Relaxed structures: W2SSe2Te

One point defect at a time was put into W2SSe2Te: Se vacancy (site 1 of 2); Te-on-Se antisite (site 1 of 2); Te vacancy. The perfect cell has 24 atoms. Its lattice was held, and the atoms relaxed.

W2SSe2Te (P3m1), relaxed in r2SCAN+D3(BJ) (VASP):
{"group": "P3m1", "cell": {"a": 3.319, "c": 13.199}, "sites": [["S", "1c", "2/3", "1/3", 0.8753], ["Se", "1a", 0, 0, 0.1115], ["Se", "1c", "2/3", "1/3", 0.6352], ["Te", "1a", 0, 0, 0.3801], ["W", "1a", 0, 0, 0.7617], ["W", "1c", "2/3", "1/3", 0.2362]]}

W2SSe2Te (P3m1), relaxed in rev-vdW-DF2 (VASP):
{"group": "P3m1", "cell": {"a": 3.323, "c": 13.2}, "sites": [["S", "1c", "2/3", "1/3", 0.1239], ["Se", "1b", "1/3", "2/3", 0.8897], ["Se", "1c", "2/3", "1/3", 0.3667], ["Te", "1b", "1/3", "2/3", 0.6178], ["W", "1b", "1/3", "2/3", 0.2386], ["W", "1c", "2/3", "1/3", 0.7633]]}

A neutral Se vacancy (site 1 of 2) in W2SSe2Te (P3m1), 24-atom cell, relaxed in r2SCAN+D3(BJ) (VASP):
{"group": "P3m1", "cell": {"a": 6.638, "c": 13.199}, "sites": [["S", "1c", "2/3", "1/3", 0.1234], ["S", "3d", 0.1663, 0.3326, 0.1236], ["Se", "1c", "2/3", "1/3", 0.3637], ["Se", "3d", 0.001, 0.5005, 0.8882], ["Se", "3d", 0.167, 0.334, 0.3637], ["Te", "1a", 0, 0, 0.6112], ["Te", "3d", 0.0054, 0.5027, 0.6257], ["W", "1a", 0, 0, 0.2376], ["W", "1c", "2/3", "1/3", 0.7666], ["W", "3d", 0.1545, 0.309, 0.7643], ["W", "3d", 0.5, 0.0001, 0.2371]]}

A neutral Se vacancy (site 1 of 2) in W2SSe2Te (P3m1), 24-atom cell, relaxed in rev-vdW-DF2 (VASP):
{"group": "P3m1", "cell": {"a": 6.646, "c": 13.2}, "sites": [["S", "1c", "2/3", "1/3", 0.1226], ["S", "3d", 0.1663, 0.3326, 0.1228], ["Se", "1c", "2/3", "1/3", 0.3655], ["Se", "3d", 0.0013, 0.5007, 0.8894], ["Se", "3d", 0.1671, 0.3341, 0.3655], ["Te", "1a", 0, 0, 0.6085], ["Te", "3d", 0.0051, 0.5026, 0.6241], ["W", "1a", 0, 0, 0.2378], ["W", "1c", "2/3", "1/3", 0.7665], ["W", "3d", 0.154, 0.3079, 0.7641], ["W", "3d", 0.5, 0.0001, 0.2373]]}

A neutral Te-on-Se antisite (site 1 of 2) in W2SSe2Te (P3m1), 24-atom cell, relaxed in r2SCAN+D3(BJ) (VASP):
{"group": "P3m1", "cell": {"a": 6.638, "c": 13.199}, "sites": [["S", "1c", "2/3", "1/3", 0.1266], ["S", "3d", 0.1672, 0.3344, 0.127], ["Se", "1c", "2/3", "1/3", 0.3669], ["Se", "3d", 0.1665, 0.333, 0.3668], ["Se", "3d", 0.5002, 0.0004, 0.8851], ["Te", "1a", 0, 0, 0.619], ["Te", "1a", 0, 0, 0.9015], ["Te", "3d", 0.5004, 0.0009, 0.6156], ["W", "1a", 0, 0, 0.2402], ["W", "1c", "2/3", "1/3", 0.7601], ["W", "3d", 0.1689, 0.3378, 0.76], ["W", "3d", 0.5001, 0.0002, 0.2405]]}

A neutral Te-on-Se antisite (site 1 of 2) in W2SSe2Te (P3m1), 24-atom cell, relaxed in rev-vdW-DF2 (VASP):
{"group": "P3m1", "cell": {"a": 6.646, "c": 13.2}, "sites": [["S", "1c", "2/3", "1/3", 0.1256], ["S", "3d", 0.1672, 0.3344, 0.126], ["Se", "1c", "2/3", "1/3", 0.3686], ["Se", "3d", 0.1665, 0.333, 0.3685], ["Se", "3d", 0.5002, 0.0004, 0.8866], ["Te", "1a", 0, 0, 0.6171], ["Te", "1a", 0, 0, 0.9028], ["Te", "3d", 0.5004, 0.0009, 0.6138], ["W", "1a", 0, 0, 0.2402], ["W", "1c", "2/3", "1/3", 0.76], ["W", "3d", 0.1689, 0.3377, 0.7598], ["W", "3d", 0.5001, 0.0002, 0.2406]]}

A neutral Te vacancy in W2SSe2Te (P3m1), 24-atom cell, relaxed in r2SCAN+D3(BJ) (VASP):
{"group": "P3m1", "cell": {"a": 6.638, "c": 13.199}, "sites": [["S", "1c", "2/3", "1/3", 0.126], ["S", "3d", 0.167, 0.3339, 0.1261], ["Se", "1a", 0, 0, 0.8971], ["Se", "1c", "2/3", "1/3", 0.3663], ["Se", "3d", 0.0083, 0.5042, 0.8829], ["Se", "3d", 0.1662, 0.3324, 0.3662], ["Te", "3d", 0.5004, 0.0009, 0.6196], ["W", "1a", 0, 0, 0.2393], ["W", "1c", "2/3", "1/3", 0.7623], ["W", "3d", 0.1533, 0.3065, 0.7623], ["W", "3d", 0.5, 0, 0.2399]]}

A neutral Te vacancy in W2SSe2Te (P3m1), 24-atom cell, relaxed in rev-vdW-DF2 (VASP):
{"group": "P3m1", "cell": {"a": 6.646, "c": 13.2}, "sites": [["S", "1c", "2/3", "1/3", 0.1246], ["S", "3d", 0.167, 0.334, 0.1247], ["Se", "1a", 0, 0, 0.8993], ["Se", "1c", "2/3", "1/3", 0.3675], ["Se", "3d", 0.0084, 0.5042, 0.8844], ["Se", "3d", 0.1662, 0.3323, 0.3674], ["Te", "3d", 0.5004, 0.0007, 0.6183], ["W", "1a", 0, 0, 0.2388], ["W", "1c", "2/3", "1/3", 0.7625], ["W", "3d", 0.1529, 0.3057, 0.7623], ["W", "3d", 0.5, 0, 0.2394]]}
